PbCd4Te2Se3 (Cm)

PbCd4Te2Se3 was built from PbCd4Te5 (Imm2) by replacing 60% of the Te by Se in an ordered pattern.

Method
Our DFT code relaxed the cell in r2SCAN, with our DFT code's soft PAW datasets, plane waves to 500 eV, Gaussian smearing of 0.02 eV. That geometry also served for the hybrid HSE06 (our DFT code). A copy was also relaxed with PBEsol (our DFT code).

Computing times, on virtual CPUs of a shared AMD EPYC server
Method | k-points | One run
r2SCAN (our DFT code) | 5×5×5 | 4.2 min on 1 CPU
PBEsol (our DFT code) | 5×5×5 | 2.4 min on 1 CPU
SCAN (VASP) | 5×5×5 | not given
HSE06 (our DFT code) | 3×3×3 | 85 s on 2 CPUs
One run is the wall time to compute the 10-atom cell from scratch, at fixed geometry with those k-points, plus any analysis of its bands, orbitals and charges, which differs between methods.

Spin-orbit coupling is left out of the properties listed below, though the crystal holds Pb and Te.

Structure
The crystal is monoclinic (Cm). Its primitive cell in JSON:
{"lattice_angstrom": [[-4.5281, 0.0, 0.0], [0.0, -0.2877, -6.5279], [2.264, -11.2409, -3.7862]], "species": ["Cd", "Cd", "Cd", "Cd", "Se", "Se", "Se", "Te", "Te", "Pb"], "fractional": [[0.7975, 0.1842, 0.5949], [0.2018, 0.8412, 0.4036], [0.6, 0.416, 0.2], [0.3948, 0.5864, 0.7896], [0.4881, 0.7221, 0.9762], [0.1046, 0.2017, 0.2092], [0.2988, 0.9568, 0.5976], [0.8993, 0.3207, 0.7986], [0.696, 0.5847, 0.392], [0.0191, 0.9335, 0.0382]]}

Properties
Property | r2SCAN | HSE06 | PBEsol
Band gap (eV) | 1.63 | 1.98 | 1.26
Formation energy (eV/atom) | −0.608 | n/a | −0.422
Volume per atom (Å³) | 32.73 | n/a | 31.62
Mean static permittivity | 11.4 | n/a | 12.6

In r2SCAN the gap is indirect. GAM in the program VASP disagrees on the volume per atom, giving 36.30 Å³. The hybrid DD-r2SCANH in our DFT code has no result, as it needs a permittivity, and no sound one was reached.

Stability
At 0 K, r2SCAN finds no imaginary vibration at the zone centre.